Relaxed structures: Ti2HfCN2

One point defect at a time was put into Ti2HfCN2: C vacancy; Hf vacancy. The perfect cell has 24 atoms. Its lattice was held, and the atoms relaxed.

A neutral C vacancy in Ti2HfCN2 (P-3m1), 24-atom cell, relaxed in LDA (VASP):
{"group": "P-3m1", "cell": {"a": 6.134, "c": 7.411}, "sites": [["C", "3f", 0, 0.5, 0.5], ["Hf", "1a", 0, 0, 0], ["Hf", "3e", 0, 0.5, 0], ["N", "2d", "1/3", "2/3", 0.1764], ["N", "6i", 0.1652, 0.3305, 0.8267], ["Ti", "2d", "1/3", "2/3", 0.6552], ["Ti", "6i", 0.1736, 0.3473, 0.3351]]}

A neutral Hf vacancy in Ti2HfCN2 (P-3m1), 24-atom cell, relaxed in LDA (VASP):
{"group": "P-3m1", "cell": {"a": 6.134, "c": 7.411}, "sites": [["C", "1b", 0, 0, 0.5], ["C", "3f", 0, 0.5, 0.5], ["Hf", "3e", 0, 0.5, 0], ["N", "2d", "1/3", "2/3", 0.1687], ["N", "6i", 0.1727, 0.3453, 0.822], ["Ti", "2d", "1/3", "2/3", 0.6544], ["Ti", "6i", 0.1621, 0.3241, 0.3353]]}
